Relaxed structures: HfTiSi2O8

In HfTiSi2O8, a fraction x of the Si atoms was replaced by Ge. Every composition used one cell of 12 atoms with 2 of these sites, and the atoms and the lattice relaxed.

HfTiSi2O8 (I-4m2), relaxed in PBE+U (Quantum ESPRESSO):
{"group": "I-4m2", "cell": {"a": 6.532, "c": 5.973}, "sites": [["Hf", "2c", 0, 0.5, 0.25], ["O", "8i", 0, 0.1832, 0.3148], ["O", "8i", 0, 0.3111, 0.9318], ["Si", "2b", 0, 0, 0.5], ["Si", "2d", 0, 0.5, 0.75], ["Ti", "2a", 0, 0, 0]]}

HfTiSi2O8 (I-4m2), relaxed in WC (SIESTA):
{"group": "I-4m2", "cell": {"a": 6.437, "c": 5.928}, "sites": [["Hf", "2c", 0, 0.5, 0.25], ["O", "8i", 0, 0.1835, 0.3118], ["O", "8i", 0, 0.309, 0.9333], ["Si", "2b", 0, 0, 0.5], ["Si", "2d", 0, 0.5, 0.75], ["Ti", "2a", 0, 0, 0]]}

HfTiSiGeO8 (I-4m2), relaxed in PBE (VASP):
{"group": "I-4m2", "cell": {"a": 6.52, "c": 6.156}, "sites": [["Ge", "2d", 0, 0.5, 0.75], ["Hf", "2c", 0, 0.5, 0.25], ["O", "8i", 0, 0.1844, 0.3196], ["O", "8i", 0, 0.3031, 0.946], ["Si", "2b", 0, 0, 0.5], ["Ti", "2a", 0, 0, 0]]}

HfTiSiGeO8 (I-4m2), relaxed in PBE+U (Quantum ESPRESSO):
{"group": "I-4m2", "cell": {"a": 6.548, "c": 6.17}, "sites": [["Ge", "2d", 0, 0.5, 0.75], ["Hf", "2c", 0, 0.5, 0.25], ["O", "8i", 0, 0.184, 0.3204], ["O", "8i", 0, 0.3044, 0.9464], ["Si", "2b", 0, 0, 0.5], ["Ti", "2a", 0, 0, 0]]}

HfTiSiGeO8 (I-4m2), relaxed in WC (SIESTA):
{"group": "I-4m2", "cell": {"a": 6.462, "c": 6.125}, "sites": [["Ge", "2d", 0, 0.5, 0.75], ["Hf", "2c", 0, 0.5, 0.25], ["O", "8i", 0, 0.1838, 0.3168], ["O", "8i", 0, 0.3029, 0.9488], ["Si", "2b", 0, 0, 0.5], ["Ti", "2a", 0, 0, 0]]}

HfTiGe2O8 (I-4m2), relaxed in PBE (VASP):
{"group": "I-4m2", "cell": {"a": 6.585, "c": 6.282}, "sites": [["Ge", "2b", 0, 0, 0.5], ["Ge", "2d", 0, 0.5, 0.75], ["Hf", "2c", 0, 0.5, 0.25], ["O", "8i", 0, 0.1863, 0.3005], ["O", "8i", 0, 0.3065, 0.9459], ["Ti", "2a", 0, 0, 0]]}

HfTiGe2O8 (I-4m2), relaxed in PBE+U (Quantum ESPRESSO):
{"group": "I-4m2", "cell": {"a": 6.613, "c": 6.297}, "sites": [["Ge", "2b", 0, 0, 0.5], ["Ge", "2d", 0, 0.5, 0.75], ["Hf", "2c", 0, 0.5, 0.25], ["O", "8i", 0, 0.1861, 0.3014], ["O", "8i", 0, 0.3078, 0.946], ["Ti", "2a", 0, 0, 0]]}

HfTiGe2O8 (I-4m2), relaxed in WC (SIESTA):
{"group": "I-4m2", "cell": {"a": 6.524, "c": 6.258}, "sites": [["Ge", "2b", 0, 0, 0.5], ["Ge", "2d", 0, 0.5, 0.75], ["Hf", "2c", 0, 0.5, 0.25], ["O", "8i", 0, 0.1851, 0.2963], ["O", "8i", 0, 0.3067, 0.9491], ["Ti", "2a", 0, 0, 0]]}
